Computed properties of ScZr3 (Pmm2)

This crystal was modelled from YZr3 (Pmm2) by replacing Y by Sc.

How was it computed?
We optimised the atoms and lattice with plane-wave r2SCAN in our DFT code, keeping the symmetry. For comparison we relaxed it with PBEsol (our DFT code).

Computing times, on virtual CPUs of a shared AMD EPYC server
Method | k-points | One run
r2SCAN (our DFT code) | 12×8×7 | 68 s on 1 CPU
PBEsol (our DFT code) | 12×8×7 | 47 s on 1 CPU
r2SCAN+D3(BJ) (our DFT code) | 12×8×7 | 46 s on 1 CPU
rMS-RPBEl (VASP) | 12×8×7 | not given
HSE06 (our DFT code) | 10×7×6 | 79 s on 4 CPUs
sX-LDA (VASP) | 10×6×6 | not given
One run is the wall time to compute the 4-atom cell from scratch, at fixed geometry with those k-points, plus any analysis of its bands, orbitals and charges, which differs between methods. sX-LDA (VASP) takes its exact exchange from every second k-point along each axis.

The plasma energy is the unscreened one, from the bands' slopes on the Fermi surface, which was sampled on a fine grid of its own, and not on the k-mesh. It is not the plasmon's energy, which is shifted by transitions between bands. Among metals that have been measured, Drude fits to optical data mostly come within 10% of such values for simple and noble metals. They are up to about 40% lower for transition metals and their compounds, and lower still for strongly correlated ones. The mean over directions is a root mean square. The resistivity is only the part that phonons cause in a perfect, ordered crystal, by the Boltzmann equation with harmonic phonons and no thermal expansion. In tests, half of 74 compounds measured 1.1 to 2 times r2SCAN's value, or 1.2 to 2.1 times PBEsol's, in part from their defects. A quarter measured more, carbides often several times as much, and a few about a third less than was computed. The mean over directions is the inverse of the mean conductivity, and is near a polycrystal's value.

Where are the atoms?
The crystal is orthorhombic (Pmm2). Its primitive cell in fractional coordinates:
a, b, c = 3.26, 5.117, 5.666 Å; α, β, γ = 90°, 90°, 90°
Sc 0 0 0.9988
Zr 0 0.5 0.3287
Zr 0.5 0 0.4947
Zr 0.5 0.5 0.8261

What does the calculation predict?
Method | Formation energy (eV/atom) | Volume per atom (Å³) | Resistivity from phonons at 300 K (mean over directions), in μΩ cm | Drude plasma energy (mean over directions), in eV
r2SCAN | −0.020 | 23.63 | 58.0 | 2.94
PBEsol | −0.019 | 22.56 | 50.6 | 3.02

It has no band gap in r2SCAN, and the states at the Fermi level are mainly Zr d. It has none in HSE06 or sX-LDA either.

What is known of its stability?
At 0 K, r2SCAN finds no imaginary vibration in a supercell of 64 atoms.